Tetragonal Ca3GeO5 from first principles

This crystal was modelled from Ba3SiO5 (I4/mcm) by replacing Ba by Ca, then replacing Si by Ge.

Method
r2SCAN: meta-GGA DFT (VASP), gave the structure
HSE06: hybrid DFT (VASP), at the r2SCAN geometry
PBEsol: plane-wave DFT (GPAW), relaxed for itself

Computing times, on virtual CPUs of a shared Intel Xeon server
Method | k-points | One run
r2SCAN (VASP) | 5×5×5 | not given
PBEsol (GPAW) | 5×5×5 | 6.2 min on 4 CPUs
mBJ (VASP) | 5×5×5 | not given
DD-PBE0 (VASP) | 3×3×3 | not given
HSE06 (VASP) | 3×3×3 | not given
One run is the wall time to compute the 18-atom cell from scratch, at fixed geometry with those k-points, plus any analysis of its bands, orbitals and charges, which differs between methods. One run of DD-PBE0 (VASP) leaves out the run for its permittivity.

A machine-learned potential finds that this structure, once disturbed, distorts and gains at least 19 meV per atom.

Structure
The crystal is tetragonal (I4/mcm). Its primitive cell in POSCAR format:
Ca3GeO5
1.0
-3.2435 3.2435 5.4876
3.2435 -3.2435 5.4876
3.2435 3.2435 -5.4876
O Ge Ca
10 2 6
Direct
0 0 0
0.5 0.5 0
0.9977 0.4977 0.7948
0.0023 0.5023 0.2052
0.4977 0.7029 0.5
0.5023 0.2971 0.5
0.7029 0.2029 0.2052
0.2971 0.7971 0.7948
0.2029 0.9977 0.5
0.7971 0.0023 0.5
0.75 0.25 0.5
0.25 0.75 0.5
0.25 0.25 0
0.75 0.75 0
0.6809 0.1809 0.8618
0.3191 0.8191 0.1382
0.1809 0.3191 0.5
0.8191 0.6809 0.5

Properties
Property | r2SCAN | HSE06 | PBEsol
Band gap (eV) | 3.46 | 4.41 | 2.70
Formation energy (eV/atom) | −2.809 | n/a | −2.598
Volume per atom (Å³) | 12.83 | n/a | 12.70
Bulk modulus (GPa) | 98 | n/a | 95

In r2SCAN the gap is indirect; the valence edge is mainly O p; the conduction edge is mainly O s, O p and Ca s.

Stability
At 0 K, PBEsol finds it unstable, with imaginary vibration at the zone centre (down to 146i cm⁻¹).